Crystal record: Zn8SnSiGe2 (I4/mmm)

This crystal was built from Cd4SiGe (P4/mmm; itself made from Mg4SiGe by substitution) by replacing 50% of the Si by Sn in an ordered pattern, then replacing Cd by Zn.

The geometry is from LDA (420 eV cutoff) under symmetry constraints. Values from the machine-learned potential PET-OMat-S and r2SCAN follow a separate relaxation.

Computing times, on virtual CPUs of a shared Intel Xeon (Granite Rapids) server
Method | k-points | One run
LDA | 5×5×5 | 54 s on 1 CPU
r2SCAN | 5×5×5 | 31 s on 1 CPU
PET-OMat-S | n/a | under 1 s on 1 CPU
One run is the wall time to compute the 12-atom cell from scratch, at fixed geometry with those k-points, plus any analysis of its bands, orbitals and charges, which differs between methods.

A machine-learned potential finds that this structure, once disturbed, distorts and gains at least 8 meV per atom. The density of states is a broadened average over interpolated bands, and can be 20% or more from the value at the Fermi level itself.

data_Zn8SnSiGe2
_symmetry_space_group_name_H-M 'I4/mmm'
_symmetry_Int_Tables_number 139
_cell_length_a 6.104
_cell_length_b 6.104
_cell_length_c 11.154
_cell_angle_alpha 90
_cell_angle_beta 90
_cell_angle_gamma 90
loop_
_atom_site_label
_atom_site_fract_x
_atom_site_fract_y
_atom_site_fract_z
Sn1 0 0 0.5
Si1 0 0 0
Ge1 0 0.5 0.25
Zn1 0.2335 0.2335 0.1272

Property | Method and value
Formation energy (eV/atom) | LDA gives 0.123, PET-OMat-S gives 0.098, r2SCAN gives 0.112
Volume per atom (Å³) | LDA gives 17.32, PET-OMat-S gives 19.08, r2SCAN gives 18.22
Bulk modulus (GPa) | PET-OMat-S gives 54
Density of states within 0.4 eV of E_F (states/eV per atom) | LDA gives 0.22, r2SCAN gives 0.19
Highest phonon at Γ (cm⁻¹) | LDA gives 315, PET-OMat-S gives 276

It has no band gap in LDA.

At 0 K, LDA finds it unstable, with imaginary vibration at the zone centre (down to 38i cm⁻¹). In LDA it is unstable against its elements.